Relaxed structures: CdIn2O4

In CdIn2O4, a fraction x of the In atoms was replaced by Sc. Every composition used one cell of 14 atoms with 4 of these sites, and the atoms and the lattice relaxed.

Cd2ScIn3O8 (R-3m), relaxed in r2SCAN (our DFT code):
{"group": "R-3m", "cell": {"a": 6.496, "c": 15.747}, "sites": [["Cd", "6c", 0, 0, 0.3766], ["In", "9d", 0, 0.5, 0.5], ["O", "6c", 0, 0, 0.2367], ["O", "18h", 0.0389, 0.5194, 0.7521], ["Sc", "3a", 0, 0, 0]]}

Cd2ScIn3O8 (R-3m), relaxed in PBEsol (our DFT code):
{"group": "R-3m", "cell": {"a": 6.488, "c": 15.698}, "sites": [["Cd", "6c", 0, 0, 0.377], ["In", "9d", 0, 0.5, 0.5], ["O", "6c", 0, 0, 0.2371], ["O", "18h", 0.0384, 0.5192, 0.7516], ["Sc", "3a", 0, 0, 0]]}

Cd2ScIn3O8 (R-3m), relaxed in LDA (VASP):
{"group": "R-3m", "cell": {"a": 6.44, "c": 15.563}, "sites": [["Cd", "6c", 0, 0, 0.377], ["In", "9d", 0, 0.5, 0.5], ["O", "6c", 0, 0, 0.2371], ["O", "18h", 0.0383, 0.5191, 0.7517], ["Sc", "3a", 0, 0, 0]]}

CdScInO4 (Imma), relaxed in r2SCAN (our DFT code):
{"group": "Imma", "cell": {"a": 6.403, "b": 6.467, "c": 9.117}, "sites": [["Cd", "4e", 0, 0.25, 0.3722], ["In", "4a", 0, 0, 0], ["O", "8h", 0, 0.0339, 0.76], ["O", "8i", 0.2257, 0.25, 0.9835], ["Sc", "4d", 0.25, 0.25, 0.75]]}

CdScInO4 (Imma), relaxed in PBEsol (our DFT code):
{"group": "Imma", "cell": {"a": 6.379, "b": 6.451, "c": 9.097}, "sites": [["Cd", "4e", 0, 0.25, 0.3715], ["In", "4a", 0, 0, 0], ["O", "8h", 0, 0.0343, 0.7591], ["O", "8i", 0.2269, 0.25, 0.9833], ["Sc", "4d", 0.25, 0.25, 0.75]]}

CdScInO4 (Imma), relaxed in LDA (VASP):
{"group": "Imma", "cell": {"a": 6.331, "b": 6.405, "c": 9.022}, "sites": [["Cd", "4e", 0, 0.25, 0.3715], ["In", "4a", 0, 0, 0], ["O", "8h", 0, 0.0342, 0.759], ["O", "8i", 0.2267, 0.25, 0.9836], ["Sc", "4d", 0.25, 0.25, 0.75]]}

Cd2Sc3InO8 (R-3m), relaxed in PBEsol (our DFT code):
{"group": "R-3m", "cell": {"a": 6.369, "c": 15.665}, "sites": [["Cd", "6c", 0, 0, 0.1265], ["In", "3b", 0, 0, 0.5], ["O", "6c", 0, 0, 0.2661], ["O", "18h", 0.0346, 0.5173, 0.2577], ["Sc", "9e", 0, 0.5, 0]]}

Cd2Sc3InO8 (R-3m), relaxed in LDA (VASP):
{"group": "R-3m", "cell": {"a": 6.323, "c": 15.544}, "sites": [["Cd", "6c", 0, 0, 0.1264], ["In", "3b", 0, 0, 0.5], ["O", "6c", 0, 0, 0.266], ["O", "18h", 0.0346, 0.5173, 0.2576], ["Sc", "9e", 0, 0.5, 0]]}

CdSc2O4 (Fd-3m), relaxed in r2SCAN (our DFT code):
{"group": "Fd-3m", "origin": 2, "cell": {"a": 8.997}, "sites": [["Cd", "8a", 0.125, 0.125, 0.125], ["O", "32e", 0.0155, 0.0155, 0.7345], ["Sc", "16d", 0, 0, 0.5]]}

CdSc2O4 (Fd-3m), relaxed in LDA (VASP):
{"group": "Fd-3m", "origin": 2, "cell": {"a": 8.891}, "sites": [["Cd", "8a", 0.125, 0.125, 0.125], ["O", "32e", 0.0154, 0.0154, 0.7346], ["Sc", "16d", 0, 0, 0.5]]}
